Relaxed structures: Cd2Zn3Se3Te2

In Cd2Zn3Se3Te2 at 1 GPa, every Cd atom was replaced by Be, Mg or Pb. Each began in the structure of Cd2Zn3Se3Te2, and the atoms and the lattice relaxed at 1 GPa within its symmetry.

Cd2Zn3Se3Te2 (R3m), at 1 GPa, relaxed in r2SCAN (VASP):
{"group": "R3m", "cell": {"a": 4.225, "c": 52.344}, "sites": [["Cd", "3a", 0, 0, 0.2001], ["Cd", "3a", 0, 0, 0.9949], ["Se", "3a", 0, 0, 0.1497], ["Se", "3a", 0, 0, 0.5518], ["Se", "3a", 0, 0, 0.9448], ["Te", "3a", 0, 0, 0.3522], ["Te", "3a", 0, 0, 0.7529], ["Zn", "3a", 0, 0, 0.4021], ["Zn", "3a", 0, 0, 0.5984], ["Zn", "3a", 0, 0, 0.803]]}

Be2Zn3Se3Te2 (R3m), at 1 GPa, relaxed in r2SCAN (VASP):
{"group": "R3m", "cell": {"a": 3.986, "c": 48.829}, "sites": [["Be", "3a", 0, 0, 0.0059], ["Be", "3a", 0, 0, 0.7979], ["Se", "3a", 0, 0, 0.0512], ["Se", "3a", 0, 0, 0.4515], ["Se", "3a", 0, 0, 0.8431], ["Te", "3a", 0, 0, 0.2469], ["Te", "3a", 0, 0, 0.6558], ["Zn", "3a", 0, 0, 0.1935], ["Zn", "3a", 0, 0, 0.4015], ["Zn", "3a", 0, 0, 0.6027]]}

Be2Zn3Se3Te2 (R3m), at 1 GPa, relaxed in PBEsol (VASP):
{"group": "R3m", "cell": {"a": 3.959, "c": 48.535}, "sites": [["Be", "3a", 0, 0, 0.2023], ["Be", "3a", 0, 0, 0.9942], ["Se", "3a", 0, 0, 0.1569], ["Se", "3a", 0, 0, 0.5483], ["Se", "3a", 0, 0, 0.9489], ["Te", "3a", 0, 0, 0.3441], ["Te", "3a", 0, 0, 0.7531], ["Zn", "3a", 0, 0, 0.3972], ["Zn", "3a", 0, 0, 0.5984], ["Zn", "3a", 0, 0, 0.8065]]}

Mg2Zn3Se3Te2 (R3m), at 1 GPa, relaxed in r2SCAN (VASP):
{"group": "R3m", "cell": {"a": 4.186, "c": 51.564}, "sites": [["Mg", "3a", 0, 0, 0.2011], ["Mg", "3a", 0, 0, 0.9948], ["Se", "3a", 0, 0, 0.1515], ["Se", "3a", 0, 0, 0.5504], ["Se", "3a", 0, 0, 0.9453], ["Te", "3a", 0, 0, 0.3509], ["Te", "3a", 0, 0, 0.7531], ["Zn", "3a", 0, 0, 0.4015], ["Zn", "3a", 0, 0, 0.5977], ["Zn", "3a", 0, 0, 0.8039]]}

Mg2Zn3Se3Te2 (R3m), at 1 GPa, relaxed in PBEsol (VASP):
{"group": "R3m", "cell": {"a": 4.163, "c": 51.411}, "sites": [["Mg", "3a", 0, 0, 0.2009], ["Mg", "3a", 0, 0, 0.9947], ["Se", "3a", 0, 0, 0.1511], ["Se", "3a", 0, 0, 0.5505], ["Se", "3a", 0, 0, 0.945], ["Te", "3a", 0, 0, 0.3513], ["Te", "3a", 0, 0, 0.7531], ["Zn", "3a", 0, 0, 0.4017], ["Zn", "3a", 0, 0, 0.5978], ["Zn", "3a", 0, 0, 0.8039]]}

Pb2Zn3Se3Te2 (R3m), at 1 GPa, relaxed in r2SCAN (VASP):
{"group": "R3m", "cell": {"a": 4.157, "c": 60.096}, "sites": [["Pb", "3a", 0, 0, 0.1975], ["Pb", "3a", 0, 0, 0.997], ["Se", "3a", 0, 0, 0.1426], ["Se", "3a", 0, 0, 0.5561], ["Se", "3a", 0, 0, 0.9421], ["Te", "3a", 0, 0, 0.3601], ["Te", "3a", 0, 0, 0.7531], ["Zn", "3a", 0, 0, 0.405], ["Zn", "3a", 0, 0, 0.5982], ["Zn", "3a", 0, 0, 0.7983]]}

Pb2Zn3Se3Te2 (R3m), at 1 GPa, relaxed in PBEsol (VASP):
{"group": "R3m", "cell": {"a": 4.128, "c": 59.41}, "sites": [["Pb", "3a", 0, 0, 0.1972], ["Pb", "3a", 0, 0, 0.9966], ["Se", "3a", 0, 0, 0.1429], ["Se", "3a", 0, 0, 0.5562], ["Se", "3a", 0, 0, 0.9424], ["Te", "3a", 0, 0, 0.36], ["Te", "3a", 0, 0, 0.7532], ["Zn", "3a", 0, 0, 0.4048], ["Zn", "3a", 0, 0, 0.5983], ["Zn", "3a", 0, 0, 0.7983]]}
